Computed properties of LaCdGe (P-6m2)

This crystal was derived from NdGaGe (P-6m2; itself made from NdAlSi by substitution) by replacing Nd by La, then replacing Ga by Cd.

Method
The geometry is from PBE (GPAW, 550 eV cutoff) under symmetry constraints. Values from the machine-learned potential PET-OMat-S follow a separate relaxation.

Computing times, on virtual CPUs of a shared server
Method | k-points | One run
PBE (GPAW) | 9×9×8 | 47 s on 2 CPUs
PET-OMat-S | n/a | under 1 s on 1 CPU
One run is the wall time to compute the 3-atom cell from scratch, at fixed geometry with those k-points, plus any analysis of its bands, orbitals and charges, which differs between methods.

The density of states is a broadened average over interpolated bands, and can be 20% or more from the value at the Fermi level itself. The Fermi velocity is from interpolated bands, which at times puts it 10 to 20% too low.

Properties
Property | Method and value
Formation energy (eV/atom) | PBE gives −0.555, PET-OMat-S gives −0.528
Volume per atom (Å³) | PBE gives 26.08, PET-OMat-S gives 26.14
Bulk modulus (GPa) | PET-OMat-S gives 57
Density of states at E_F (states/eV per atom) | PBE gives 0.64
Mean Fermi velocity (10⁵ m/s) | PBE gives 3.9

It has no band gap in PBE.

Stability
At 0 K, PET-OMat-S finds it unstable, with imaginary vibration at the zone centre (down to 44i cm⁻¹).

Structure
The crystal is hexagonal (P-6m2). Its primitive cell in POSCAR format:
LaCdGe
1.0
4.5344 0 0
-2.2672 3.9269 0
0 0 4.3941
Cd Ge La
1 1 1
Direct
0.6667 0.3333 0.5
0.3333 0.6667 0.5
0 0 0